Computed properties of SrAg2S2 (P-3m1)

The starting structure is a calculated one from the Alexandria database (agm002182035).

How was it computed?
r2SCAN: meta-GGA DFT (VASP), gave the structure
HSE06: hybrid DFT (VASP), at the r2SCAN geometry

Computing times, on virtual CPUs of a shared Intel Xeon server
Method | k-points | One run
r2SCAN (VASP) | 7×7×4 | not given
rSCAN (GPAW) | 7×7×4 | 2.3 min on 2 CPUs
MS1 (VASP) | 7×7×4 | not given
HSE06 (VASP) | 4×4×2 | not given
HSE12s (VASP) | 4×4×2 | not given
One run is the wall time to compute the 5-atom cell from scratch, at fixed geometry with those k-points, plus any analysis of its bands, orbitals and charges, which differs between methods.

The formation energy's elemental references include the S8 molecule. A mobility here is the drift mobility that phonons alone allow, with no impurities, defects or alloy disorder; a Hall mobility can be 0.6 to 2 times that. It is from the Boltzmann equation at the r2SCAN geometry, with bands fitted to a separate HSE06 run and spin–orbit coupling added. The phonons and couplings are PBEsol's, as the program for them takes no meta-GGA. The phonons are adjusted to match the speeds of sound and zone-centre vibrations of r2SCAN (VASP), and PBEsol's permittivity is lowered by a rule tuned to measured ones. In tests with r2SCAN the mobility was 0.7 to 1.2 times the highest measured one for the purest crystals (Si, Ge, GaAs and InP). Across 33 crystals this ratio was typically 1.3, as it was with PBEsol, and between 0.8 and 5 in four cases out of five. A change of under about 10% can be numerical.

Where are the atoms?
data_SrAg2S2
_symmetry_space_group_name_H-M 'P-3m1'
_symmetry_Int_Tables_number 164
_cell_length_a 4.283
_cell_length_b 4.283
_cell_length_c 7.02
_cell_angle_alpha 90
_cell_angle_beta 90
_cell_angle_gamma 120
loop_
_atom_site_label
_atom_site_fract_x
_atom_site_fract_y
_atom_site_fract_z
S1 0.6667 0.3333 0.2402
Sr1 0 0 0
Ag1 0.3333 0.6667 0.3784

What does the calculation predict?
Band gap (eV): r2SCAN gives 1.24, HSE06 gives 1.87
Formation energy (eV/atom): r2SCAN gives −1.062
Volume per atom (Å³): r2SCAN gives 22.31
Electron mobility at 300 K (mean over directions), in cm²/(V s): r2SCAN gives 193

In r2SCAN the gap is direct; the valence edge is mainly S p and Ag d; the conduction edge is mainly Ag s and S s. All-electron LDA in the program FLEUR disagrees on the band gap, giving 0.59 eV. WC in the program GPAW disagrees on the band gap, giving 0.70 eV.

What is known of its stability?
At 0 K, r2SCAN finds no imaginary vibration at the zone centre.